Relaxed structures: Cu2InAlO4

One point defect at a time was put into Cu2InAlO4: Cu-on-Al antisite; Cu vacancy; Li interstitial. The perfect cell has 32 atoms. Its lattice was held, and the atoms relaxed.

Cu2InAlO4 (R-3m), relaxed in PBE (Quantum ESPRESSO):
{"group": "R-3m", "cell": {"a": 3.105, "c": 34.942}, "sites": [["Al", "3b", 0, 0, 0.5], ["Cu", "6c", 0, 0, 0.2462], ["In", "3a", 0, 0, 0], ["O", "6c", 0, 0, 0.1927], ["O", "6c", 0, 0, 0.2994]]}

A neutral Cu-on-Al antisite in Cu2InAlO4 (R-3m), 32-atom cell, spin-polarized, relaxed in PBE (Quantum ESPRESSO):
{"group": "R-3m", "cell": {"a": 6.209, "c": 34.942}, "sites": [["Al", "9e", 0, 0.5, 0], ["Cu", "3a", 0, 0, 0], ["Cu", "6c", 0, 0, 0.2531], ["Cu", "18h", 0.0229, 0.5114, 0.2541], ["In", "3b", 0, 0, 0.5], ["In", "9d", 0, 0.5, 0.5], ["O", "6c", 0, 0, 0.2], ["O", "6c", 0, 0, 0.3055], ["O", "18h", 0.0005, 0.5003, 0.2007], ["O", "18h", 0.0227, 0.5114, 0.3067]]}

A neutral Cu vacancy in Cu2InAlO4 (R-3m), 32-atom cell, relaxed in PBE (Quantum ESPRESSO):
{"group": "R3m", "cell": {"a": 6.209, "c": 34.942}, "sites": [["Al", "3a", 0, 0, 0.4996], ["Al", "9b", 0.1708, 0.3417, 0.8344], ["Cu", "3a", 0, 0, 0.7538], ["Cu", "9b", 0.167, 0.334, 0.5796], ["Cu", "9b", 0.168, 0.3359, 0.0872], ["In", "3a", 0, 0, 0.0003], ["In", "9b", 0.0039, 0.5019, 0.9992], ["O", "3a", 0, 0, 0.1903], ["O", "3a", 0, 0, 0.3008], ["O", "3a", 0, 0, 0.7002], ["O", "3a", 0, 0, 0.8073], ["O", "9b", 0.0011, 0.5005, 0.1932], ["O", "9b", 0.0031, 0.5016, 0.7013], ["O", "9b", 0.1676, 0.3352, 0.6324], ["O", "9b", 0.1709, 0.3417, 0.14]]}

A neutral Li interstitial in Cu2InAlO4 (R-3m), 32-atom cell, relaxed in PBE (Quantum ESPRESSO):
{"group": "R3m", "cell": {"a": 6.209, "c": 34.942}, "sites": [["Al", "3a", 0, 0, 0.4886], ["Al", "9b", 0.0009, 0.5005, 0.4887], ["Cu", "3a", 0, 0, 0.2337], ["Cu", "3a", 0, 0, 0.7416], ["Cu", "9b", 0.0506, 0.5253, 0.7438], ["Cu", "9b", 0.1735, 0.3469, 0.5671], ["In", "3a", 0, 0, 0.9904], ["In", "9b", 0.169, 0.338, 0.3187], ["Li", "3a", 0, 0, 0.3781], ["O", "3a", 0, 0, 0.1808], ["O", "3a", 0, 0, 0.2865], ["O", "3a", 0, 0, 0.6881], ["O", "3a", 0, 0, 0.7953], ["O", "9b", 0.002, 0.501, 0.7964], ["O", "9b", 0.167, 0.3341, 0.5139], ["O", "9b", 0.1708, 0.3416, 0.0237], ["O", "9b", 0.1718, 0.3437, 0.6201]]}
